Computed properties of MgPb3S2Se2 (Pmm2)

The starting structure is that of PbS (Fm-3m), with 1/2 of the S replaced by Se and 1/4 of the Pb replaced by Mg in one ordered arrangement.

Our DFT code relaxed the cell in r2SCAN, with our DFT code's soft PAW datasets, plane waves to 500 eV, Gaussian smearing of 0.1 eV. A copy was also relaxed with the hybrid HSE06 (our DFT code) and PBEsol (our DFT code).

Computing times, on virtual CPUs of a shared AMD EPYC server
Method | k-points | One run
r2SCAN (our DFT code) | 10×7×5 | 2.9 min on 1 CPU
PBEsol (our DFT code) | 10×7×5 | 1.7 min on 1 CPU
SCAN (VASP) | 10×7×5 | not given
HSE06 (our DFT code) | 10×7×5 | 83 s on 12 CPUs
HISS (our DFT code) | 10×7×5 | 94 s on 8 CPUs
One run is the wall time to compute the 8-atom cell from scratch, at fixed geometry with those k-points, plus any analysis of its bands, orbitals and charges, which differs between methods.

Spin-orbit coupling is left out of the properties listed below, though the crystal holds Pb. The formation energy's elemental references include the S8 molecule.

Band gap (eV): r2SCAN gives 0.49, HSE06 gives 0.61, PBEsol gives 0.04
Formation energy (eV/atom): r2SCAN gives −0.839, HSE06 gives −0.746, PBEsol gives −0.697
Volume per atom (Å³): r2SCAN gives 26.05, HSE06 gives 25.99, PBEsol gives 25.20
Harmonic-mean electron mass (m_e): r2SCAN gives 0.154, HSE06 gives 0.150
Harmonic-mean hole mass (m_e): r2SCAN gives 0.13, HSE06 gives 0.13

In r2SCAN the valence edge is mainly S p, Se p and Pb s; the conduction edge is mainly Pb p. VdW-DF2 in the program VASP disagrees on the volume per atom, giving 29.16 Å³.

At 0 K, r2SCAN finds it unstable, with imaginary vibration at the zone centre (down to 53i cm⁻¹), though PBEsol finds no imaginary vibration at the zone centre.

The crystal is orthorhombic (Pmm2). Its primitive cell in POSCAR format:
MgPb3S2Se2
1.0
4.1473 0 0
0 5.9475 0
0 0 8.4499
Mg S Se Pb
1 2 2 3
Direct
0.5 0.5 0.23
0 0.5 0.0373
0.5 0 0.7516
0 0.5 0.4792
0.5 0 0.2507
0 0 0.0005
0.5 0.5 0.7471
0 0 0.5036

Mg has 2 S at 2.64 and 4 Se at 2.96 to 2.98 Å.